Crystal record: Pt3Ni2In (P4/mmm)

This crystal was built from Pt3Ni2Au (P4/mmm) by replacing Au by In.

The geometry is from PBEsol (our DFT code, 420 eV cutoff) under symmetry constraints. Single-point runs followed with PBEsol+SOC (VASP). Values from the hybrid HSE06 (our DFT code) and the machine-learned potential PET-OMat-S follow a separate relaxation.

Computing times, on virtual CPUs of a shared AMD EPYC server
Method | k-points | One run
PBEsol (our DFT code) | 13×13×3 | 51 s on 1 CPU
PBEsol+SOC (VASP) | 13×13×3 | not given
r2SCAN (our DFT code) | 13×13×3 | 50 s on 1 CPU
MS0 (VASP) | 13×13×3 | not given
HSE06 (our DFT code) | 11×11×3 | 36 s on 8 CPUs
PET-OMat-S | n/a | under 1 s on 1 CPU
PBEsol+DMFT (w2dynamics) | 16×16×4 | not given
One run is the wall time to compute the 6-atom cell from scratch, at fixed geometry with those k-points, plus any analysis of its bands, orbitals and charges, which differs between methods. DMFT's k-points and times are for primitive cells, which can have fewer atoms, and one run covers its bands and all the iterations of its loop.

HSE06 tends to make a metal's bands too wide and its moments too large, so a GGA is often nearer to measurement. The density of states is a broadened average over interpolated bands, and can be 20% or more from the value at the Fermi level itself. Bulk Pt3Ni2In was computed with parallel spins. At its relaxed geometry under PBEsol, one antiparallel start ends within 15 meV per magnetic atom, so the true order is left open. A review of the runs doubts the density of states from HSE06 (our DFT code), as the run may have ended in a false, metastable or unconverged electronic or spin state.

The crystal is tetragonal (P4/mmm). Its primitive cell in POSCAR format:
Pt3Ni2In
1.0
2.8788 0 0
0 2.8788 0
0 0 10.2885
Ni Pt In
2 3 1
Direct
0 0 0.1514
0 0 0.8486
0.5 0.5 0
0.5 0.5 0.3096
0.5 0.5 0.6904
0 0 0.5

At 0 K, PBEsol finds no imaginary vibration at the zone centre, though r2SCAN in our DFT code finds it unstable, with imaginary vibration at the zone centre (down to 69i cm⁻¹).

Property | PBEsol | HSE06 | PBEsol+SOC | PET-OMat-S
Formation energy (eV/atom) | −0.144 | n/a | n/a | −0.148
Spin moment per atom (μB) | 0.28 | 0.54 | 0.22 | n/a
Volume per atom (Å³) | 14.21 | n/a | n/a | 14.76
Bulk modulus (GPa) | 218 | n/a | n/a | 186
Density of states at E_F (states/eV per atom) | 1.07 | 0.26 | 1.16 | n/a
Shear modulus (GPa) | 50 | n/a | n/a | 39

It has no band gap in PBEsol, and the states at the Fermi level are mainly Ni d and Pt d. It has none in HSE06 either. LDA in the program VASP disagrees on the spin moment per atom, giving 0.00 μB. Dynamical mean-field theory (PBEsol+DMFT in w2dynamics; U = 8.5 eV and J = 0.93 eV on Ni d) describes the paramagnet at 600 K. Such results depend on U and J. The paramagnet is a Fermi liquid. It has a mass enhancement of 1.9 and no large unscreened d moment.